Ga4Bi2SeS (I-4m2)

This crystal was modelled from In2BiSe (I41/amd) by replacing 50% of the Se by S in an ordered pattern, then replacing In by Ga.

Method
Structure relaxed by r2SCAN in our DFT code. Relaxed separately: PBEsol (GPAW), the machine-learned potential SevenNet-0 and r2SCAN+D3(BJ) (our DFT code).

Computing times, on virtual CPUs of a shared AMD EPYC server
Method | k-points | One run
r2SCAN (our DFT code) | 7×7×7 | 90 s on 1 CPU
r2SCAN (VASP) | 7×7×7 | not given
PBEsol (GPAW) | 7×7×7 | not given
OFR2 (VASP) | 7×7×7 | not given
r2SCAN+D3(BJ) (our DFT code) | 7×7×7 | 44 s on 1 CPU
HSE06 (our DFT code) | 6×6×6 | 74 s on 6 CPUs
SevenNet-0 | n/a | under 1 s on 1 CPU
One run is the wall time to compute the 8-atom cell from scratch, at fixed geometry with those k-points, plus any analysis of its bands, orbitals and charges, which differs between methods.

A machine-learned potential finds that this structure, once disturbed, distorts and gains at least 33 meV per atom. The formation energy's elemental references include the S8 molecule. The density of states is a broadened average over interpolated bands, and can be 20% or more from the value at the Fermi level itself.

Properties
Property | Method and value
Formation energy (eV/atom) | r2SCAN gives −0.128, PBEsol gives −0.169, SevenNet-0 gives −0.130, r2SCAN+D3(BJ) gives −0.154
Volume per atom (Å³) | r2SCAN gives 22.93, PBEsol gives 22.34, SevenNet-0 gives 24.10, r2SCAN+D3(BJ) gives 22.46
Density of states at E_F (states/eV per atom) | r2SCAN gives 0.29, PBEsol gives 0.31, r2SCAN+D3(BJ) gives 0.28

It has no band gap in r2SCAN. It has none in HSE06 either.

Stability
At 0 K, SevenNet-0 finds it unstable, with imaginary vibration at the zone centre (down to 133i cm⁻¹).

Structure
The crystal is tetragonal (I-4m2). Its primitive cell in POSCAR format:
Ga4Bi2SeS
1.0
2.8672 2.8672 5.5793
2.8672 -2.8672 5.5793
5.7344 0 0
Se S Ga Bi
1 1 4 2
Direct
0 0 0
0.75 0.75 0.75
0.7653 0.7653 0.2347
0.9745 0.9745 0.5255
0.5255 0.5255 0.9745
0.2347 0.2347 0.7653
0.25 0.25 0.25
0.5 0.5 0.5